Relaxed structures from a DFT study of B on Al's site in MgAl2O4 (Fd-3m)

They can include metastable forms and reference structures, such as a clean host or a free molecule. Learned potentials proposed many of the starting structures, and made any amorphous part.

A periodic cell (Al23BMg12O48), relaxed in r2SCAN:
84
Lattice="-8.0847 -4.0424 4.0424 -4.0424 4.0424 8.0847 -4.0424 8.0847 -4.0424" pbc="T T T"
Al -4.032 6.044 -1.999
Al -6.04 8.092 -2.019
O -5.929 6.177 -1.901
O -10.026 3.864 -0.078
O -4.127 6.164 -0.109
O -5.906 7.988 -0.123
Al -1.989 2.015 0.009
Al -8.086 4.05 0.032
Al -6.055 6.075 0.009
O -3.902 1.91 0.124
O -6.159 4.171 0.137
O -7.967 5.93 0.083
Mg -7.075 0.993 1.026
Mg -11.067 5.069 1.039
Mg -7.044 9.118 0.984
O -3.911 0.118 1.92
O -10.254 1.885 1.931
O -2.109 1.915 1.92
O -6.159 5.993 1.913
O -8.249 7.983 1.851
Al -4.031 2.038 2.031
Al -6.059 4.078 2.04
O -7.976 4.234 1.968
Al -8.051 6.205 2.017
O -5.954 2.161 2.127
O -12.202 3.909 2.108
O -4.14 3.955 2.139
O -8.135 -0.126 2.188
O -9.988 6.213 2.201
Mg -9.094 3.031 3.012
Mg -4.995 7.065 3.032
Mg -5.038 -0.978 3.062
O -9.994 -0.115 3.928
O -4.151 2.161 3.925
O -5.958 3.974 3.942
O -8.172 -1.917 3.97
Al -6.069 2.048 4.036
Al -12.092 4.052 4.04
O -8.149 6.536 4.007
Al -8.075 0.008 4.057
O -6.204 0.141 4.118
Al -4.03 4.05 4.062
O -10.159 4.193 4.148
Al -10.094 6.101 4.065
O -9.897 8.048 4.064
O -8.024 9.643 4.141
O -7.985 1.932 4.161
O -11.988 5.98 4.158
O -5.863 8.205 4.234
B -8.455 8.095 4.441
Mg -7.083 5.153 5.03
Mg -11.087 1.013 5.064
Mg -11.153 9.139 5.107
O -6.165 1.933 5.949
O -11.974 4.153 5.937
O -8.06 8.131 5.885
Al -5.995 0.04 6.009
O -7.93 0.127 5.984
O -3.912 4.123 5.989
O -10.194 5.965 5.963
Al -8.061 2.044 6.063
Al -10.077 4.051 6.072
Al -12.104 6.067 6.085
Al -14.137 8.064 6.09
O -9.972 2.141 6.182
O -8.173 3.97 6.168
O -14.008 6.148 6.187
O -5.92 6.165 6.196
O -12.235 7.973 6.191
Mg -9.076 -0.997 7.074
Mg -5.001 2.943 7.113
Mg -9.116 7.046 7.142
O -8.175 2.147 7.975
O -9.974 3.938 7.985
O -12.18 6.212 7.997
Al -10.084 2.019 8.105
Al -8.058 4.05 8.089
Al -14.111 5.94 8.079
O -10.191 0.103 8.213
O -11.979 1.896 8.223
O -6.136 4.131 8.203
O -10.183 1.897 10.027
Al -12.092 2.009 10.14
Al -14.072 4.013 10.063

A periodic cell (Al23BMg12O48, charge +3, net moment 1 μB), relaxed in HSE06:
84
Lattice="-8.0847 -4.0424 4.0424 -4.0424 4.0424 8.0847 -4.0424 8.0847 -4.0424" pbc="T T T"
Al -4.063 6.065 -2.028
Al -6.053 8.077 -2.029
O -5.917 6.147 -1.922
O -9.948 4.059 -0.094
O -4.114 6.108 -0.146
O -5.9 7.938 -0.119
Al -8.042 4.074 -0.012
Al -6.046 6.046 -0.006
O -3.912 1.925 0.125
Al -2.014 2.002 0.058
O -6.167 4.145 0.122
O -7.941 5.976 0.143
Mg -6.941 9.193 0.902
Mg -7.061 1.006 1.021
Mg -11.111 5.13 1.037
O -10.217 1.748 1.791
O -3.907 0.107 1.923
O -2.115 1.897 1.946
O -7.981 4.129 1.933
O -6.192 5.923 1.941
Al -4.036 2.015 2.037
Al -6.053 3.998 2.05
Al -8.064 5.979 2.023
O -8.227 -0.093 2.135
O -12.187 3.907 2.114
O -8.02 8.016 2.13
Al -10.082 -0.035 2.229
O -5.948 2.113 2.153
O -4.162 3.936 2.159
O -9.928 6.226 2.176
Mg -4.933 6.945 2.897
Mg -5.026 -1.005 3.034
Mg -9.09 2.95 3.024
O -7.474 8.332 3.406
O -8.201 -1.883 3.94
O -4.147 2.139 3.945
O -10.003 -0.111 4.008
O -5.956 3.919 3.964
Al -12.105 4.014 4.029
O -8.23 6.22 4.044
O -9.802 7.947 4.028
Al -8.04 -0.008 4.092
Al -6.044 2.009 4.06
Al -4.04 4.049 4.056
O -10.207 4.114 4.135
O -12.012 5.95 4.144
Al -10.153 5.974 4.054
O -6.126 0.089 4.209
O -7.961 1.875 4.179
O -7.911 10.316 4.17
B -8.405 7.647 4.384
Mg -11.098 9.1 5.047
Mg -11.113 1.002 5.119
Mg -7.056 5.026 5.093
O -7.981 8.075 5.72
O -12.024 4.157 5.941
O -7.937 0.095 6.014
O -6.149 1.877 5.99
O -3.914 4.197 5.954
O -10.224 5.936 5.95
Al -6.081 0.019 6.095
Al -8.082 2.023 6.087
Al -10.085 4.032 6.082
Al -12.118 6.073 6.069
O -9.993 2.139 6.194
O -8.183 3.923 6.188
O -14.031 6.215 6.209
O -5.959 6.225 6.158
O -12.209 7.982 6.176
Mg -5.113 3.128 6.987
Mg -9.109 -0.994 7.088
Mg -9.114 7.03 7.104
O -8.179 2.131 7.983
O -9.984 3.945 7.977
O -12.276 6.158 7.988
Al -10.088 2.042 8.097
Al -8.079 4.046 8.105
Al -14.123 6.317 8.061
O -10.215 0.129 8.206
O -12.021 1.938 8.211
O -6.164 4.168 8.2
O -10.206 1.949 9.994
Al -10.081 0.07 10.084
Al -12.108 2.041 10.111

A periodic cell (Al23BMg12O48, charge +2), relaxed in HSE06:
84
Lattice="-8.0847 -4.0424 4.0424 -4.0424 4.0424 8.0847 -4.0424 8.0847 -4.0424" pbc="T T T"
Al -4.051 6.162 -2.104
Al -6.056 8.098 -2.008
O -5.92 6.173 -1.927
O -4.123 6.117 -0.171
O -9.924 4.086 -0.128
O -5.929 7.94 -0.093
Al -8.047 4.059 -0.034
Al -6.04 6.033 -0.02
O -3.919 1.929 0.126
Al -2.017 2.009 0.061
O -6.165 4.116 0.095
O -7.937 5.955 0.12
Mg -6.972 9.19 0.929
Mg -7.09 1.024 1.008
Mg -11.124 5.093 1.024
O -10.204 1.774 1.836
O -3.916 0.116 1.928
O -7.986 4.106 1.917
O -6.174 5.878 1.914
O -2.13 1.915 1.952
Al -4.043 2.02 2.038
Al -6.057 3.991 2.03
Al -8.059 5.952 2
O -8.231 -0.081 2.145
O -7.942 7.902 2.1
Al -10.096 8.092 2.069
Al -10.099 -0.01 2.238
O -5.956 2.107 2.154
O -4.168 3.927 2.153
O -12.216 3.997 2.195
O -9.933 6.203 2.168
Mg -5.027 -1.015 3.033
Mg -9.09 2.951 3.041
Mg -5.088 7.03 2.951
O -7.267 8.104 3.367
O -8.2 -1.878 3.948
O -4.151 2.145 3.947
O -10.008 -0.102 4.023
O -5.964 3.916 3.953
O -8.247 6.134 4.046
O -9.716 7.949 3.994
Al -8.04 -0.01 4.102
Al -6.039 2.012 4.071
Al -12.128 4.023 4.051
Al -4.057 4.069 4.051
Al -10.142 5.966 4.058
O -6.115 0.088 4.222
O -7.952 1.872 4.198
O -10.219 4.105 4.157
O -12.006 5.972 4.163
O -7.899 10.403 4.229
B -8.302 7.598 4.344
Mg -11.048 9.093 5.028
Mg -11.141 1.028 5.119
Mg -7.041 5.007 5.116
O -7.923 8.02 5.692
O -3.933 4.216 5.939
O -7.92 0.098 6.03
O -6.128 1.877 6.002
O -12.053 4.149 5.957
O -10.232 5.931 5.96
Al -8.07 2.024 6.106
Al -10.102 4.03 6.089
Al -12.138 6.077 6.071
O -12.201 7.988 6.148
O -9.988 2.139 6.194
O -8.187 3.92 6.198
O -5.957 6.229 6.172
O -14.051 6.251 6.18
Mg -9.109 -0.991 7.097
Mg -5.051 3.1 7.062
Mg -9.091 7.036 7.069
O -8.177 2.129 7.997
O -9.991 3.952 7.982
O -12.322 6.156 7.972
Al -10.108 2.056 8.088
Al -8.078 4.047 8.109
Al -14.232 6.335 8.054
O -10.231 0.152 8.188
O -12.057 1.971 8.187
O -6.176 4.184 8.208
O -10.224 1.967 9.979
Al -10.087 0.085 10.071
Al -12.126 2.054 10.102

A periodic cell (Al23BMg12O48), relaxed in HSE06:
84
Lattice="-8.0847 -4.0424 4.0424 -4.0424 4.0424 8.0847 -4.0424 8.0847 -4.0424" pbc="T T T"
Al -4.044 6.145 -2.1
O -5.944 6.202 -1.931
O -4.165 6.15 -0.15
O -9.948 3.956 -0.119
O -5.959 7.977 -0.112
Al -2.014 2.032 -0.012
Al -8.085 4.046 -0.007
Al -6.062 6.07 -0.02
O -3.93 1.918 0.102
O -6.171 4.169 0.12
O -7.96 5.929 0.058
Mg -7.086 1 0.997
Mg -11.106 5.03 0.993
Mg -7.081 9.105 1.022
O -3.931 0.128 1.902
O -2.141 1.932 1.901
O -7.981 4.211 1.949
O -6.184 5.973 1.912
Al -8.074 6.138 1.947
O -8.247 7.92 1.912
Al -2.023 0.029 2.018
O -10.258 1.867 1.977
Al -4.047 2.04 2.017
Al -6.07 4.067 2.028
O -5.963 2.151 2.117
O -4.156 3.952 2.123
O -8.139 -0.12 2.164
O -12.243 3.991 2.168
O -10.002 6.164 2.179
Mg -5.04 -0.994 3.029
Mg -9.088 3.007 3.013
Mg -5.053 7.087 3.037
O -8.189 -1.913 3.941
O -10.002 -0.115 3.904
O -4.154 2.151 3.918
O -5.956 3.947 3.932
Al -8.074 -0.005 4.045
Al -6.06 2.029 4.028
Al -12.156 4.019 4.048
Al -4.03 4.054 4.036
Al -10.199 5.963 4.01
O -6.193 0.12 4.115
O -10.211 4.126 4.143
O -8.221 6.316 4.07
O -9.852 7.948 4.065
O -7.97 1.911 4.163
O -12.029 5.953 4.155
O -5.95 8.256 4.202
O -7.914 10.219 4.2
B -8.583 7.587 4.566
Mg -11.111 1.017 5.03
Mg -7.043 5.057 5.076
Mg -11.112 9.128 5.067
O -8.103 8.072 5.771
O -12.005 4.138 5.933
O -3.917 4.165 5.939
O -10.219 5.929 5.934
Al -5.985 0.009 5.994
O -7.919 0.103 5.983
O -6.154 1.906 5.955
Al -8.062 2.017 6.063
Al -10.103 4.019 6.064
Al -12.135 6.061 6.082
O -12.212 7.968 6.144
Al -14.129 8.084 6.065
O -9.977 2.119 6.167
O -8.188 3.935 6.163
O -14.022 6.181 6.165
O -5.928 6.184 6.165
Mg -9.096 -1.008 7.063
Mg -5.029 3.042 7.073
Mg -9.159 7.027 7.137
O -8.176 2.135 7.965
O -9.983 3.931 7.965
O -12.197 6.215 7.974
Al -10.095 2.014 8.081
Al -8.074 4.047 8.08
Al -14.194 6.019 8.071
O -10.203 0.112 8.187
O -11.995 1.913 8.188
O -6.177 4.172 8.185
O -10.19 1.912 9.988
Al -14.06 4.041 10.031
Al -12.095 2.02 10.106

A periodic cell (Al23BMg12O48, charge -1, net moment 1 μB), relaxed in HSE06:
84
Lattice="-8.0847 -4.0424 4.0424 -4.0424 4.0424 8.0847 -4.0424 8.0847 -4.0424" pbc="T T T"
Al -4.042 6.112 -2.095
O -5.945 6.192 -1.935
O -9.917 3.976 -0.127
O -4.161 6.149 -0.137
O -5.959 7.974 -0.101
Al -2.025 2.027 -0.009
Al -8.059 4.049 -0.018
O -7.935 5.903 0.05
Al -6.055 6.066 -0.016
O -3.941 1.915 0.11
O -6.143 4.159 0.12
Mg -7.117 0.991 1
Mg -11.121 4.991 0.987
Mg -7.078 9.105 1.029
O -8.286 7.881 1.762
O -3.936 0.122 1.916
O -2.15 1.924 1.91
O -7.968 4.19 1.94
O -6.179 5.963 1.914
Al -2.018 0.016 2.031
O -10.246 1.881 1.99
Al -4.056 2.033 2.024
Al -6.07 4.057 2.027
Al -8.088 6.118 1.979
Al -10.048 8.071 1.983
O -5.97 2.139 2.126
O -4.157 3.946 2.133
O -8.152 -0.13 2.188
O -12.253 3.994 2.19
O -10.027 6.135 2.159
Mg -9.092 3.027 3.022
Mg -5.054 7.082 3.037
Mg -5.036 -0.994 3.079
O -8.205 -1.93 3.948
O -10.018 -0.122 3.915
O -4.16 2.15 3.927
O -5.961 3.942 3.939
Al -6.073 2.019 4.039
Al -4.036 4.05 4.045
Al -10.158 6.003 4.03
O -8.247 6.259 4.011
O -9.906 7.917 4.009
Al -8.093 -0.009 4.053
O -6.232 0.124 4.113
Al -12.145 4.026 4.05
O -7.988 1.92 4.172
O -10.216 4.127 4.158
O -12.027 5.945 4.168
O -5.829 8.299 4.222
O -7.874 10.35 4.224
B -8.426 7.741 4.354
Mg -11.115 1.015 5.04
Mg -11.089 9.101 5.043
Mg -7.081 5.069 5.055
O -8.07 8.101 5.776
O -12.009 4.133 5.94
O -3.919 4.166 5.941
O -7.95 0.105 5.983
O -6.163 1.904 5.962
O -10.218 5.924 5.954
Al -8.07 2.014 6.068
Al -10.109 4.029 6.068
Al -12.123 6.062 6.08
O -12.207 7.969 6.13
Al -14.122 8.091 6.071
O -9.985 2.122 6.18
O -8.193 3.93 6.177
O -14.018 6.186 6.168
O -5.944 6.172 6.163
Mg -9.092 -1.023 7.075
Mg -5.04 3.048 7.073
Mg -9.121 7.053 7.081
O -8.182 2.132 7.973
O -9.993 3.923 7.976
O -12.177 6.237 7.968
Al -10.098 2.013 8.094
Al -8.087 4.045 8.093
Al -14.174 6.042 8.082
O -10.205 0.109 8.192
O -12 1.907 8.193
O -6.192 4.169 8.195
O -10.193 1.92 9.999
Al -14.106 4.043 10.031
Al -12.107 2.023 10.114

A periodic cell (Al23BMg12O48, charge -2), relaxed in HSE06:
84
Lattice="-8.0847 -4.0424 4.0424 -4.0424 4.0424 8.0847 -4.0424 8.0847 -4.0424" pbc="T T T"
Al -3.997 6.049 -2.005
Al -6.023 8.05 -2.008
Al -2.081 4.047 -1.922
O -5.923 6.172 -1.893
O -9.89 4.028 -0.117
O -4.136 6.198 -0.084
O -5.971 7.944 -0.067
Al -2 1.968 0.012
Al -8.03 4.041 -0.009
Al -6.017 6.018 0.015
O -3.913 1.862 0.114
O -6.137 4.071 0.06
O -7.883 5.943 0.155
Mg -7.108 1.003 1.005
Mg -11.097 5.007 1.032
Mg -7.009 9.179 0.968
O -3.914 0.065 1.927
O -10.076 1.862 1.92
O -2.111 1.872 1.927
O -7.898 4.063 1.871
O -5.973 5.742 1.878
Al -4.014 1.963 2.022
Al -6.001 3.934 1.974
O -8.223 -0.149 2.106
O -5.927 2.06 2.128
O -4.092 3.846 2.122
O -9.893 6.22 2.073
Al -10.116 8.129 2.126
O -12.241 4.017 2.243
Al -7.943 5.957 2.161
O -8.311 8.838 2.422
Mg -5.094 7.023 3
B -7.457 7.894 2.954
Mg -5.02 -1.055 3.101
Mg -9.073 3.088 3.06
O -8.173 -1.942 3.93
O -4.147 2.11 3.917
O -5.919 3.882 3.917
O -10.248 7.875 3.903
O -6.383 8.272 3.864
O -9.953 -0.166 3.994
Al -8.072 -0.023 4.048
Al -4.029 4.016 4.035
O -8.289 5.739 3.957
Al -10.066 6.071 4.049
O -7.99 1.887 4.122
Al -6.073 2 4.054
Al -12.145 4.043 4.087
O -6.145 0.116 4.188
O -10.286 4.094 4.184
O -12.057 5.917 4.196
O -7.834 10.477 4.364
Mg -11.131 0.98 5.029
Mg -7.045 4.949 5.102
Mg -11.073 9.091 5.061
O -8.006 0.106 5.919
O -6.305 1.976 5.94
O -3.93 4.144 5.939
O -12.042 4.145 6.006
O -10.234 5.924 5.977
Al -8.138 2.008 6.056
Al -10.132 4.039 6.069
Al -12.124 6.074 6.07
Al -14.116 8.117 6.072
O -10.03 2.11 6.183
O -8.237 3.9 6.206
O -5.963 6.17 6.165
O -14.016 6.258 6.162
O -12.206 7.997 6.177
O -7.889 8.275 6.183
Mg -9.04 7.038 7.007
Mg -9.049 -1.018 7.09
Mg -4.974 2.863 7.053
O -8.216 2.108 7.992
O -10.011 3.914 7.994
O -12.26 6.156 7.959
Al -10.112 2.02 8.09
Al -8.076 4 8.095
Al -14.188 6.152 8.104
O -10.209 0.113 8.19
O -12.029 1.898 8.195
O -6.162 4.108 8.182
O -10.218 1.926 10
Al -12.138 1.997 10.108

A periodic cell (Al23BMg12O48, charge +4), relaxed in HSE06:
84
Lattice="-8.0847 -4.0424 4.0424 -4.0424 4.0424 8.0847 -4.0424 8.0847 -4.0424" pbc="T T T"
Al -4.069 6.02 -1.957
Al -6.047 8.066 -2.039
O -5.904 6.134 -1.925
O -9.963 4.034 -0.078
O -4.111 6.109 -0.107
O -5.885 7.936 -0.132
Al -8.03 4.089 0
Al -6.057 6.06 0.011
O -3.9 1.914 0.134
Al -2.005 1.992 0.054
O -6.165 4.17 0.143
O -7.953 5.998 0.16
Mg -6.887 9.234 0.862
Mg -7.042 0.99 1.035
Mg -11.105 5.135 1.045
O -10.265 1.725 1.739
O -3.897 0.098 1.919
O -2.104 1.886 1.943
Al -4.031 2.01 2.04
O -7.987 4.134 1.95
Al -8.07 5.964 2.031
O -6.22 5.971 1.962
O -8.225 -0.096 2.128
O -12.165 3.842 2.068
Al -6.053 4.002 2.062
Al -10.066 -0.059 2.229
O -5.942 2.121 2.15
O -4.164 3.956 2.168
O -9.906 6.26 2.178
O -8.097 8.27 2.184
Mg -4.795 6.845 2.814
Mg -5.03 -0.988 3.038
Mg -9.101 2.941 3.013
O -7.639 8.567 3.47
O -8.193 -1.886 3.944
O -4.147 2.141 3.944
O -7.873 9.925 3.875
O -10.002 -0.117 4
O -5.955 3.927 3.967
Al -12.092 4.013 4.017
Al -10.179 5.98 4.042
O -8.188 6.316 4.03
Al -8.047 -0.007 4.081
Al -6.055 2.018 4.052
Al -4.03 4.04 4.068
O -10.193 4.13 4.11
O -12.019 5.941 4.121
O -9.87 7.935 4.08
O -6.133 0.101 4.206
O -7.978 1.874 4.163
B -8.525 7.636 4.489
Mg -11.088 0.974 5.118
Mg -7.059 5.042 5.08
Mg -11.137 9.12 5.07
O -8.039 8.079 5.768
O -11.996 4.168 5.926
O -10.205 5.942 5.936
O -7.957 0.099 5.999
O -6.196 1.893 5.98
O -3.896 4.173 5.977
Al -6.122 0.044 6.079
Al -8.101 2.036 6.074
Al -10.073 4.037 6.08
Al -12.09 6.073 6.063
O -10.01 2.144 6.194
O -8.185 3.935 6.175
O -13.978 6.184 6.223
O -5.956 6.213 6.156
O -12.209 7.985 6.201
Mg -5.133 3.118 6.956
Mg -9.111 -0.989 7.078
Mg -9.139 7.009 7.158
O -8.184 2.133 7.974
O -9.98 3.945 7.976
O -12.219 6.175 8.004
Al -10.076 2.037 8.108
Al -8.078 4.04 8.1
Al -14.029 6.31 8.06
O -10.203 0.112 8.218
O -11.998 1.917 8.238
O -6.147 4.148 8.198
O -10.193 1.943 10.009
Al -10.073 0.069 10.09
Al -12.095 2.029 10.124

A periodic cell (Al23BMg12O48, charge +1, net moment 1 μB), relaxed in HSE06:
84
Lattice="-8.0847 -4.0424 4.0424 -4.0424 4.0424 8.0847 -4.0424 8.0847 -4.0424" pbc="T T T"
Al -4.041 6.1 -1.986
O -5.926 6.181 -1.926
O -9.989 3.915 -0.096
O -4.161 6.143 -0.118
O -5.942 7.973 -0.123
Al -2.015 2.031 -0.012
Al -8.078 4.052 0.003
Al -6.071 6.07 -0.005
O -3.924 1.911 0.103
O -6.174 4.173 0.124
O -7.974 5.93 0.058
Mg -7.057 0.991 1.012
Mg -11.105 5.065 1.003
Mg -7.068 9.104 1.01
O -3.922 0.116 1.899
O -2.128 1.92 1.897
O -7.989 4.214 1.947
O -6.195 5.979 1.917
Al -8.077 6.146 1.942
O -8.248 7.937 1.92
Al -2.022 0.018 2.011
O -10.268 1.871 1.959
Al -4.039 2.033 2.02
Al -6.07 4.066 2.034
O -8.156 -0.117 2.144
O -5.958 2.152 2.117
O -12.225 3.939 2.126
O -4.157 3.945 2.124
O -9.995 6.175 2.186
Mg -5.044 -0.993 3.017
Mg -9.09 3.009 3.017
Mg -5.061 7.088 3.041
O -8.193 -1.912 3.932
O -10.012 -0.113 3.894
O -4.153 2.145 3.919
O -5.958 3.942 3.934
Al -8.081 -0.003 4.036
Al -6.063 2.023 4.016
Al -4.031 4.05 4.029
Al -10.197 5.959 4.013
O -6.198 0.112 4.101
Al -12.149 4.02 4.059
O -10.218 4.122 4.144
O -12.029 5.947 4.144
O -8.239 6.318 4.112
O -9.848 7.967 4.092
O -7.975 1.907 4.155
O -6.009 8.273 4.19
O -7.895 10.246 4.178
B -8.611 7.57 4.6
Mg -11.102 1.003 5.053
Mg -7.053 5.049 5.071
Mg -11.132 9.125 5.083
O -8.107 8.117 5.776
O -6.162 1.891 5.946
O -12.008 4.143 5.943
O -3.917 4.157 5.941
O -10.222 5.935 5.94
Al -5.994 0.006 5.97
O -7.923 0.096 5.973
Al -8.074 2.008 6.059
Al -10.101 4.016 6.071
Al -12.125 6.06 6.07
Al -14.136 8.076 6.057
O -9.979 2.117 6.172
O -8.185 3.928 6.164
O -14.013 6.171 6.175
O -5.938 6.18 6.157
O -12.224 7.965 6.168
Mg -5.105 3.087 6.993
Mg -9.1 -1.006 7.059
Mg -9.16 7.023 7.155
O -8.175 2.127 7.965
O -9.981 3.926 7.968
O -12.182 6.207 7.991
Al -10.096 2.011 8.083
Al -8.077 4.04 8.08
Al -14.064 6.024 8.079
O -10.205 0.106 8.189
O -12.003 1.913 8.19
O -6.169 4.161 8.184
O -10.195 1.9 9.993
Al -14.068 4.031 10.041
Al -12.099 2.02 10.1

A periodic cell (Al23BMg12O48, charge +2, net moment 2 μB), relaxed in HSE06:
84
Lattice="-8.0847 -4.0424 4.0424 -4.0424 4.0424 8.0847 -4.0424 8.0847 -4.0424" pbc="T T T"
Al -4.06 6.06 -1.981
Al -6.051 8.078 -2.017
O -5.925 6.151 -1.903
O -9.981 3.967 -0.11
O -4.129 6.127 -0.12
O -5.906 7.955 -0.116
Al -8.082 4.032 -0.013
Al -6.062 6.045 0.004
O -3.919 1.913 0.132
Al -2.019 2.01 0.053
O -6.189 4.129 0.119
O -7.97 5.932 0.107
Mg -6.979 9.176 0.92
Mg -7.078 0.999 1.02
Mg -11.101 5.094 1.024
O -8.174 7.901 1.799
O -3.909 0.106 1.927
O -10.239 1.792 1.855
O -2.115 1.901 1.944
O -7.996 4.131 1.93
O -6.192 5.926 1.917
Al -4.04 2.015 2.037
Al -6.068 4.013 2.034
Al -8.066 6 2.002
Al -10.073 8.1 2.029
O -8.254 -0.092 2.123
O -5.961 2.115 2.142
O -12.197 3.913 2.126
O -4.175 3.925 2.144
Al -10.123 -0.018 2.198
O -9.955 6.189 2.203
Mg -5.035 -1.017 3.021
Mg -9.107 2.963 3.026
Mg -5.166 7.121 3.024
O -6.882 8.293 3.772
O -8.202 -1.891 3.939
O -4.159 2.151 3.933
O -5.971 3.922 3.945
O -10.011 -0.107 4.009
Al -6.059 2.009 4.042
Al -4.06 4.072 4.036
O -8.153 6.26 4.025
O -9.599 8.055 3.964
Al -8.063 -0.01 4.086
Al -12.108 4.026 4.052
O -11.976 5.975 4.15
Al -10.09 6.007 4.064
O -6.162 0.086 4.166
O -7.976 1.878 4.176
O -10.197 4.13 4.16
O -7.963 10.339 4.212
B -8.152 7.716 4.372
Mg -11.038 9.075 5.026
Mg -11.131 1.021 5.132
Mg -7.056 5.024 5.092
O -7.996 8.086 5.831
O -3.939 4.199 5.936
O -10.213 5.946 5.948
O -7.915 0.096 6.021
O -6.152 1.887 5.959
O -12.041 4.155 5.957
Al -8.077 2.016 6.088
Al -10.1 4.028 6.089
Al -12.126 6.072 6.057
O -9.981 2.137 6.196
O -8.182 3.922 6.195
O -14.041 6.226 6.156
O -5.973 6.215 6.176
O -12.206 7.977 6.16
Mg -5.132 3.128 6.977
Mg -9.102 -0.994 7.093
Mg -9.116 7.03 7.116
O -8.17 2.12 7.991
O -9.984 3.941 7.984
Al -14.184 6.139 8.033
O -12.299 6.118 7.971
Al -10.112 2.04 8.09
Al -8.079 4.036 8.109
O -10.235 0.14 8.188
O -12.067 1.97 8.181
O -6.167 4.166 8.206
O -10.229 1.94 9.988
Al -10.098 0.047 10.084
Al -12.132 2.046 10.095

A periodic cell (Al23BMg12O48, charge +4), relaxed in DD-RSH-CAM:
84
Lattice="-8.0847 -4.0424 4.0424 -4.0424 4.0424 8.0847 -4.0424 8.0847 -4.0424" pbc="T T T"
Al -6.049 8.069 -2.037
Al -4.071 6.024 -1.94
O -5.9 6.14 -1.917
O -9.961 4.025 -0.085
O -4.115 6.112 -0.101
O -5.886 7.936 -0.133
Al -8.028 4.086 -0.006
Al -6.063 6.06 0.01
O -3.897 1.912 0.138
Al -2.003 1.988 0.059
O -6.169 4.173 0.147
O -7.953 5.989 0.162
Mg -6.894 9.233 0.87
Mg -7.04 0.992 1.035
Mg -11.105 5.132 1.041
O -10.276 1.72 1.734
O -3.893 0.101 1.917
O -2.106 1.884 1.94
O -7.982 4.138 1.943
Al -4.029 2.009 2.04
Al -8.069 5.957 2.027
O -6.223 5.962 1.953
O -8.224 -0.098 2.139
O -12.167 3.84 2.081
Al -6.05 3.999 2.06
Al -10.056 -0.058 2.228
O -5.936 2.126 2.154
O -4.166 3.96 2.17
O -9.896 6.267 2.181
O -8.115 8.286 2.194
Mg -4.759 6.802 2.777
Mg -5.031 -0.989 3.036
Mg -9.09 2.953 3.024
O -7.67 8.577 3.471
O -8.195 -1.882 3.938
O -4.146 2.148 3.937
O -7.865 9.915 3.852
O -9.996 -0.123 3.99
O -5.952 3.924 3.962
Al -12.096 4.019 4.022
Al -10.178 5.982 4.046
O -8.199 6.324 4.034
Al -8.042 -0.008 4.085
Al -6.054 2.021 4.051
Al -4.027 4.04 4.068
O -10.198 4.137 4.115
O -12.011 5.938 4.129
O -9.875 7.925 4.085
O -6.134 0.108 4.208
O -7.975 1.869 4.167
B -8.532 7.641 4.487
Mg -11.077 0.966 5.114
Mg -7.057 5.045 5.084
Mg -11.139 9.122 5.078
O -8.052 8.086 5.762
O -11.986 4.163 5.922
O -10.214 5.935 5.936
O -7.954 0.102 5.996
O -6.203 1.893 5.975
O -3.895 4.179 5.971
Al -6.126 0.047 6.072
Al -8.099 2.037 6.077
Al -10.071 4.038 6.084
Al -12.093 6.067 6.066
O -10.007 2.146 6.196
O -8.188 3.932 6.179
O -13.973 6.191 6.223
O -5.952 6.219 6.167
O -12.216 7.978 6.204
Mg -5.136 3.12 6.95
Mg -9.108 -0.992 7.08
Mg -9.144 7.004 7.159
O -8.186 2.136 7.973
O -9.974 3.942 7.976
O -12.227 6.18 8.003
Al -10.073 2.038 8.109
Al -8.077 4.04 8.103
Al -14.031 6.31 8.055
O -10.203 0.116 8.22
O -11.989 1.91 8.237
O -6.149 4.151 8.202
O -10.197 1.938 10.005
Al -10.072 0.071 10.085
Al -12.094 2.03 10.118

A periodic cell (Al23BMg12O48, charge +3, net moment 1 μB), relaxed in DD-RSH-CAM:
84
Lattice="-8.0847 -4.0424 4.0424 -4.0424 4.0424 8.0847 -4.0424 8.0847 -4.0424" pbc="T T T"
Al -4.065 6.074 -2.005
Al -6.054 8.081 -2.019
O -5.911 6.154 -1.911
O -9.939 4.053 -0.098
O -4.119 6.114 -0.138
O -5.9 7.94 -0.112
Al -8.035 4.084 -0.01
Al -6.052 6.046 -0.004
O -3.912 1.921 0.133
Al -2.015 2.005 0.058
O -6.166 4.146 0.119
O -7.939 5.974 0.139
Mg -6.957 9.179 0.93
Mg -7.062 1.007 1.022
Mg -11.11 5.124 1.035
O -10.229 1.741 1.781
O -3.903 0.112 1.919
O -2.118 1.896 1.938
O -7.977 4.134 1.932
O -6.191 5.916 1.931
Al -4.034 2.015 2.041
Al -6.054 4 2.046
Al -8.064 5.982 2.017
O -8.228 -0.1 2.136
O -12.189 3.908 2.129
O -8.037 7.977 2.126
Al -10.079 -0.038 2.226
O -5.944 2.121 2.157
O -4.165 3.937 2.167
O -9.929 6.22 2.176
Mg -4.889 6.902 2.858
Mg -5.027 -1.002 3.032
Mg -9.085 2.959 3.031
O -7.506 8.312 3.393
O -8.203 -1.882 3.939
O -4.145 2.142 3.945
O -10.004 -0.115 3.997
O -5.949 3.915 3.962
Al -12.106 4.024 4.032
O -8.248 6.218 4.046
O -9.809 7.936 4.023
Al -8.041 -0.012 4.089
Al -6.043 2.008 4.058
Al -4.033 4.047 4.059
O -10.211 4.12 4.143
Al -10.15 5.978 4.058
O -6.134 0.094 4.208
O -7.959 1.867 4.183
O -12.005 5.948 4.153
O -7.925 10.397 4.184
B -8.406 7.649 4.364
Mg -11.105 0.992 5.114
Mg -7.061 5.035 5.085
Mg -11.091 9.1 5.057
O -7.985 8.082 5.704
O -12.012 4.156 5.935
O -3.911 4.201 5.95
O -7.937 0.101 6.005
O -6.155 1.87 5.983
O -10.23 5.925 5.954
Al -6.083 0.01 6.091
Al -8.083 2.023 6.09
Al -10.079 4.03 6.086
Al -12.115 6.071 6.069
O -9.992 2.139 6.198
O -8.178 3.92 6.19
O -14.026 6.221 6.22
O -5.954 6.224 6.163
O -12.213 7.978 6.184
Mg -5.145 3.156 6.966
Mg -9.103 -0.999 7.09
Mg -9.115 7.025 7.099
O -8.175 2.132 7.982
O -9.98 3.939 7.978
O -12.276 6.171 7.987
Al -10.079 2.039 8.1
Al -8.082 4.044 8.106
Al -14.11 6.323 8.062
O -10.211 0.129 8.208
O -12.006 1.93 8.211
O -6.173 4.179 8.211
O -10.208 1.945 9.992
Al -10.08 0.072 10.08
Al -12.105 2.04 10.109
